Relaxed structures: CdZnSSe

One point defect at a time was put into CdZnSSe: Se-on-Cd antisite (site 1 of 3); Zn interstitial; Cd interstitial. The perfect cell has 36 atoms. Its lattice was held, and the atoms relaxed.

CdZnSSe (Cm), relaxed in PBE (VASP):
{"group": "Cm", "cell": {"a": 15.269, "b": 4.102, "c": 9.845, "beta": 105.35}, "sites": [["Cd", "2a", 0.0565, 0, 0.6132], ["Cd", "2a", 0.114, 0, 0.2324], ["Cd", "2a", 0.2254, 0.5, 0.9481], ["S", "2a", 0.0678, 0.5, 0.7727], ["S", "2a", 0.1908, 0, 0.4985], ["S", "2a", 0.2408, 0, 0.1064], ["Se", "2a", 0.0032, 0.5, 0.1437], ["Se", "2a", 0.3533, 0.5, 0.8084], ["Se", "2a", 0.3959, 0.5, 0.4194], ["Zn", "2a", 0.2765, 0.5, 0.5514], ["Zn", "2a", 0.3825, 0, 0.2708], ["Zn", "2a", 0.4474, 0, 0.881]]}

A neutral Se-on-Cd antisite (site 1 of 3) in CdZnSSe (Cm), 36-atom cell, relaxed in PBE (VASP):
36
Lattice="-7.6346 -6.1533 0.0128 -7.6346 6.1533 0.0128 2.5903 0 -9.498" pbc="T T T"
Cd -0.951 2.043 -8.956
Cd -8.586 0.008 -8.943
Zn -4.578 -4.127 -8.347
Zn -4.578 0.025 -8.347
Zn -4.523 4.102 -8.195
Se -3.383 -2.051 -7.604
Se -10.889 0.032 -7.632
Se -3.254 2.019 -7.645
S -6.636 4.102 -7.358
S -6.662 -4.134 -7.285
S -6.662 0.032 -7.285
Cd -6.904 -2.051 -5.822
Cd 0.761 -0.108 -5.845
Cd -6.873 2.16 -5.832
Zn -2.739 -2.051 -5.171
Zn -10.399 0.018 -5.191
Zn -2.764 2.033 -5.204
S -9.239 -2.051 -4.711
S -1.583 -0.012 -4.69
S -9.218 2.063 -4.677
Se -4.956 -2.051 -3.986
Se -12.57 -0.023 -3.958
Se -4.936 2.074 -3.971
Zn -5.179 -4.127 -2.623
Zn -5.179 0.024 -2.623
Zn -5.114 4.102 -2.533
Cd -8.766 -2.051 -2.192
Cd -1.053 -0.057 -2.184
Cd -8.688 2.108 -2.171
Se -7.315 -4.104 -1.342
Se -7.315 0.002 -1.342
Se -7.239 4.102 -1.255
S -3.421 0.007 -1.07
S -11.055 2.044 -1.058
S -11.008 -2.051 -0.955
Se -4.179 -2.051 -0.032

A neutral Zn interstitial in CdZnSSe (Cm), 36-atom cell, relaxed in PBE (VASP):
37
Lattice="-7.6346 -6.1533 0.0128 -7.6346 6.1533 0.0128 2.5903 0 -9.498" pbc="T T T"
Cd -0.985 -2.051 -9.027
Cd -8.623 -0.005 -8.979
Cd -0.988 2.056 -8.992
Zn -4.537 -4.099 -8.356
Zn -4.537 -0.003 -8.356
Zn -4.519 4.102 -8.303
Se -3.285 -2.051 -7.669
Se -10.93 0.003 -7.653
Se -3.295 2.048 -7.666
S -6.66 4.102 -7.394
S -6.658 -4.091 -7.331
S -6.658 -0.012 -7.331
Cd 0.731 0.008 -5.869
Cd -6.904 2.043 -5.857
Cd -6.904 -2.051 -5.8
Zn -2.777 -2.051 -5.228
Zn -10.456 -0.056 -5.215
Zn -2.822 2.107 -5.228
S -1.68 0.097 -4.754
S -9.247 -2.051 -4.71
S -9.315 1.954 -4.741
Zn -7.528 4.102 -4.062
Se -4.945 -2.051 -3.976
Se -4.951 2.035 -3.961
Se -12.586 0.016 -3.949
Zn -5.123 -4.095 -2.568
Zn -5.123 -0.007 -2.568
Zn -5.132 4.102 -2.552
Cd -8.769 -2.051 -2.187
Cd -1.149 0.03 -2.202
Cd -8.784 2.021 -2.189
Se -7.298 -4.097 -1.351
Se -7.298 -0.005 -1.351
Se -7.311 4.102 -1.267
S -11.032 -2.051 -0.988
S -3.399 0.011 -1.002
S -11.034 2.041 -0.989

A neutral Cd interstitial in CdZnSSe (Cm), 36-atom cell, relaxed in PBE (VASP):
37
Lattice="-7.6346 -6.1533 0.0128 -7.6346 6.1533 0.0128 2.5903 0 -9.498" pbc="T T T"
Cd -0.97 -2.051 -9.026
Cd -8.646 -0.007 -8.985
Cd -1.012 2.058 -8.997
Zn -4.521 -4.089 -8.373
Zn -4.521 -0.013 -8.373
Zn -4.522 4.102 -8.239
Se -3.272 -2.051 -7.677
Se -3.303 2.042 -7.655
Se -10.938 0.009 -7.642
S -6.652 -4.049 -7.373
S -6.652 -0.053 -7.373
S -6.672 4.102 -7.358
Cd 0.728 0.092 -5.921
Cd -6.906 1.959 -5.908
Cd -6.913 -2.051 -5.793
Zn -2.803 -2.051 -5.239
Zn -10.466 -0.071 -5.215
Zn -2.831 2.122 -5.227
S -1.694 0.116 -4.754
S -9.251 -2.051 -4.712
S -9.328 1.935 -4.741
Cd -7.525 4.102 -4.069
Se -4.951 -2.051 -3.979
Se -12.592 0.005 -3.958
Se -4.958 2.046 -3.97
Zn -5.118 -4.1 -2.578
Zn -5.118 -0.002 -2.578
Zn -5.105 4.102 -2.502
Cd -8.75 -2.051 -2.197
Cd -1.152 0.038 -2.169
Cd -8.787 2.013 -2.157
Se -7.285 -4.096 -1.36
Se -7.285 -0.007 -1.36
Se -7.291 4.102 -1.193
S -11.003 -2.051 -0.982
S -3.406 0.011 -1
S -11.041 2.04 -0.988
